Crystal record: CdSnNAs (R3m)

The starting structure is that of InAs (F-43m), with half of the As replaced by N and In replaced by equal parts of Cd and Sn in one ordered arrangement.

The geometry is from PBEsol (VASP, 520 eV cutoff) under symmetry constraints. Values from the machine-learned potential PET-OMAD-S follow a separate relaxation.

Computing times, on virtual CPUs of a shared server
Method | k-points | One run
PBEsol (VASP) | 12×12×12 | 2.5 min on 1 CPU
LAK (VASP) | 12×12×12 | 5.8 min on 2 CPUs
PET-OMAD-S | n/a | under 1 s on 1 CPU
One run is the wall time to compute the 4-atom cell from scratch, at fixed geometry with those k-points, plus any analysis of its bands, orbitals and charges, which differs between methods.

A machine-learned potential finds that this structure, once disturbed, distorts and gains at least 144 meV per atom. The density of states is a broadened average over interpolated bands, and can be 20% or more from the value at the Fermi level itself. The Fermi velocity is from interpolated bands, which at times puts it 10 to 20% too low.

The crystal is trigonal (R3m). Its primitive cell in POSCAR format:
CdSnNAs
1.0
-3.7575 0 0
1.8787 -3.2541 0
1.8787 1.0847 6.8588
N As Cd Sn
1 1 1 1
Direct
0.9962 0.4981 0.4942
0.0172 0.0086 0.0259
0.2134 0.6067 0.8201
0.2732 0.1366 0.4098

Formation energy (eV/atom): PBEsol gives 0.328, PET-OMAD-S gives 0.322
Volume per atom (Å³): PBEsol gives 20.97, PET-OMAD-S gives 20.90
Density of states at E_F (states/eV per atom): PBEsol gives 0.46
Mean Fermi velocity (10⁵ m/s): PBEsol gives 3.9

It has no band gap in PBEsol.

At 0 K, PET-OMAD-S finds it unstable against strain. In PBEsol it is unstable against its elements.